Orthorhombic YInMn2O7 from first principles

This crystal was modelled from Y2Ir2O7 (Fd-3m) by replacing 50% of the Y by In in an ordered pattern, then replacing Ir by Ru, then replacing Ru by Mn.

How was it computed?
Structure relaxed by r2SCAN in our DFT code. Also run on that structure: G0W0@HSE06 (VASP). Relaxed separately: PBEsol (our DFT code).

Computing times, on virtual CPUs of a shared AMD EPYC server
Method | k-points | One run
r2SCAN (our DFT code) | 6×6×6 | 2.9 min on 2 CPUs
r2SCAN (VASP) | 6×6×6 | not given
PBEsol (our DFT code) | 6×6×6 | 2.1 min on 2 CPUs
r2SCAN-L (VASP) | 6×6×6 | not given
r2SCAN+rVV10 (our DFT code) | 6×6×6 | 81 s on 2 CPUs
HSEsol (VASP) | 3×3×3 | not given
HSE06 (our DFT code) | 6×6×6 | 97 s on 16 CPUs
G0W0@HSE06 (VASP) | 2×2×2 | not given
evGW0@r2SCAN (VASP) | 2×2×2 | not given
PBEsol+DMFT (w2dynamics) | 6×6×6 | not given
One run is the wall time to compute the 22-atom cell from scratch, at fixed geometry with those k-points, plus any analysis of its bands, orbitals and charges, which differs between methods. DMFT's k-points and times are for primitive cells, which can have fewer atoms, and one run covers its bands and all the iterations of its loop.

The G0W0@HSE06 gap is rough, as its basis and k-mesh aren't fully converged. The formation energy's elemental references include antiferromagnetic fcc Mn. Bulk YInMn2O7 was computed with parallel spins. At its relaxed geometry under PBEsol, the lower of two antiparallel starts ends within 15 meV per magnetic atom, so the true order is left open.

Where are the atoms?
data_YInMn2O7
_symmetry_space_group_name_H-M 'Imma'
_symmetry_Int_Tables_number 74
_cell_length_a 6.896
_cell_length_b 6.99
_cell_length_c 9.801
_cell_angle_alpha 90
_cell_angle_beta 90
_cell_angle_gamma 90
loop_
_atom_site_label
_atom_site_fract_x
_atom_site_fract_y
_atom_site_fract_z
O1 0 0.25 0.6351
O2 0.2028 0.0465 0.1258
O3 0 0.75 0.0773
O4 0 0.25 0.3309
In1 0.25 0.25 0.75
Y1 0 0 0.5
Mn1 0.25 0.25 0.25
Mn2 0 0 0

What does the calculation predict?
Property | r2SCAN | G0W0@HSE06 | PBEsol
Band gap (eV) | 1.96 | 3.24 | 0.89
Formation energy (eV/atom) | −2.454 | n/a | −2.198
Spin moment per atom (μB) | 0.55 | n/a | 0.55
Volume per atom (Å³) | 10.74 | n/a | 10.63

In r2SCAN the valence edge is mainly O p and Mn d; the conduction edge is mainly Mn d and O p. The self-consistent evGW0@r2SCAN in the program VASP gives a band gap of 3.19 eV. Dynamical mean-field theory (PBEsol+DMFT in w2dynamics; U = 6.8 eV and J = 0.76 eV on Mn d; a static U of 8 eV on O p) describes the paramagnet at 600 K. Such results depend on U and J, and a gap is typically 0.6 eV off. The paramagnet is an insulator, whose states are 61% Mn d just below the gap and 83% just above. It has a gap of about 2.2 eV and unscreened d moments of up to 3.0 μB.

What is known of its stability?
At 0 K, PBEsol finds no imaginary vibration at the zone centre.